Relaxed structures: MoIr

The crystal structure of MoIr was changed from Pmma to Pnma, CsCl type or CuPt type. The composition was held, and the atoms and the lattice relaxed within each structure's symmetry.

MoIr (Pmma), relaxed in LDA (GPAW):
{"group": "Pmma", "cell": {"a": 4.377, "b": 2.727, "c": 4.764}, "sites": [["Ir", "2f", 0.25, 0.5, 0.3253], ["Mo", "2e", 0.25, 0, 0.8296]]}

MoIr (Pmma), relaxed in MS0 (VASP):
{"group": "Pmma", "cell": {"a": 4.403, "b": 2.743, "c": 4.792}, "sites": [["Ir", "2f", 0.25, 0.5, 0.3263], ["Mo", "2e", 0.25, 0, 0.829]]}

MoIr (Pnma), relaxed in r2SCAN (VASP):
{"group": "Pnma", "cell": {"a": 9.615, "b": 4.428, "c": 5.566}, "sites": [["Ir", "4c", 0.0817, 0.25, 0.7451], ["Ir", "4c", 0.1676, 0.75, 0.0049], ["Mo", "4c", 0.0802, 0.25, 0.2507], ["Mo", "4c", 0.167, 0.75, 0.5035]]}

MoIr (Pnma), relaxed in PBEsol (VASP):
{"group": "Pnma", "cell": {"a": 9.558, "b": 4.405, "c": 5.534}, "sites": [["Ir", "4c", 0.0819, 0.25, 0.7455], ["Ir", "4c", 0.1675, 0.75, 0.0045], ["Mo", "4c", 0.0805, 0.25, 0.2502], ["Mo", "4c", 0.1671, 0.75, 0.5032]]}

MoIr (Pm-3m), unstable to distortion according to a learned potential, relaxed in r2SCAN (VASP):
{"group": "Pm-3m", "cell": {"a": 3.129}, "sites": [["Ir", "1b", 0.5, 0.5, 0.5], ["Mo", "1a", 0, 0, 0]]}

MoIr (Pm-3m), unstable to distortion according to a learned potential, relaxed in PBEsol (VASP):
{"group": "Pm-3m", "cell": {"a": 3.111}, "sites": [["Ir", "1b", 0.5, 0.5, 0.5], ["Mo", "1a", 0, 0, 0]]}

MoIr (R-3m), relaxed in r2SCAN (VASP):
{"group": "R-3m", "cell": {"a": 2.747, "c": 13.655}, "sites": [["Ir", "3b", 0, 0, 0.5], ["Mo", "3a", 0, 0, 0]]}

MoIr (R-3m), relaxed in LDA (GPAW):
{"group": "R-3m", "cell": {"a": 2.71, "c": 13.469}, "sites": [["Ir", "3b", 0, 0, 0.5], ["Mo", "3a", 0, 0, 0]]}

MoIr (R-3m), relaxed in MS0 (VASP):
{"group": "R-3m", "cell": {"a": 2.726, "c": 13.559}, "sites": [["Ir", "3b", 0, 0, 0.5], ["Mo", "3a", 0, 0, 0]]}
